Ca2Pb4Se3S3 (Pmmm)

This crystal was modelled from CaSn2Te3 (Immm) by replacing Sn by Pb, then making a 1 + 1 superlattice of Te and Se (010) planes, then replacing Te by S.

How was it computed?
VASP relaxed the cell in HSE06, with PBE PAW potentials (S, Ca_sv, Se, Pb_d), a 450 eV cutoff, Gaussian smearing of 0.02 eV, 25% exact exchange screened at 0.2 1/Å, and energies, forces and stresses corrected to twice the k-points along each axis by r2SCAN's change. A copy was also relaxed with r2SCAN (VASP) and the machine-learned potential PET-OMat-S.

Computing times, on virtual CPUs of a shared Intel Xeon server
Method | k-points | One run
HSE06 (VASP) | 3×2×1 | 5.2 min on 2 CPUs
r2SCAN (VASP) | 6×4×2 | 5.1 min on 2 CPUs
r2SCAN-L (VASP) | 6×4×2 | 11 min on 1 CPU
LAK (VASP) | 6×4×2 | 3 min on 6 CPUs
N12-SX (VASP) | 4×3×1 | 4.8 min on 8 CPUs
PET-OMat-S | n/a | under 1 s on 1 CPU
One run is the wall time to compute the 12-atom cell from scratch, at fixed geometry with those k-points, plus any analysis of its bands, orbitals and charges, which differs between methods. Semilocal runs correct the energies, forces and stresses of HSE06 (VASP) for a coarse k-mesh, and a single run's time leaves them out.

Spin-orbit coupling is left out of the properties listed below, though the crystal holds Pb. The formation energy's elemental references include the S8 molecule. Optical values are for the mean permittivity over polarisations, from direct transitions, broadened by 0.1 eV or more, and lack excitons, local fields and phonons. They have a k-mesh of their own (8×6×4), which can leave them a few per cent off. For HSE06 they come from its own bands, often on a coarser mesh. The onset of absorption is not the band gap. In tests on known crystals, it was typically 23% too low in PBEsol and 8% too low in r2SCAN, but 9% too high with the hybrid HSE06. In tests on transparent crystals, the index at 589 nm was typically 11% too high in PBEsol and 6% too high in r2SCAN, and 3 or 4% off with the hybrid HSE06. The HSE06 k-mesh is coarse, which can put its gap about 0.1 eV off.

What does the calculation predict?
Property | HSE06 | r2SCAN | PET-OMat-S
Band gap (eV) | 1.66 | 1.42 | n/a
Formation energy (eV/atom) | −1.113 | −1.219 | −1.042
Volume per atom (Å³) | 27.08 | 27.16 | 27.57
Onset of strong absorption (10 per μm), in eV | 2.56 | 2.30 | n/a
Reflectance at 589 nm (%) | 31.9 | 35.0 | n/a

In HSE06 the gap is indirect. PBEsol in the program VASP disagrees on the band gap, giving 0.99 eV.

What is known of its stability?
At 0 K, PET-OMat-S finds no imaginary vibration in a supercell of 48 atoms.

Where are the atoms?
The crystal is orthorhombic (Pmmm). Its primitive cell in extended XYZ format, in Å:
12
Lattice="0 4.2301 0 0 0 6.0183 12.763 0 0" pbc="T T T"
Ca 0 0 0
Ca 6.381 2.115 3.009
Pb 4.249 0 0
Pb 10.63 2.115 3.009
Pb 8.514 0 0
Pb 2.133 2.115 3.009
Se 6.381 2.115 0
Se 2.029 2.115 0
Se 10.734 2.115 0
S 0 0 3.009
S 8.399 0 3.009
S 4.364 0 3.009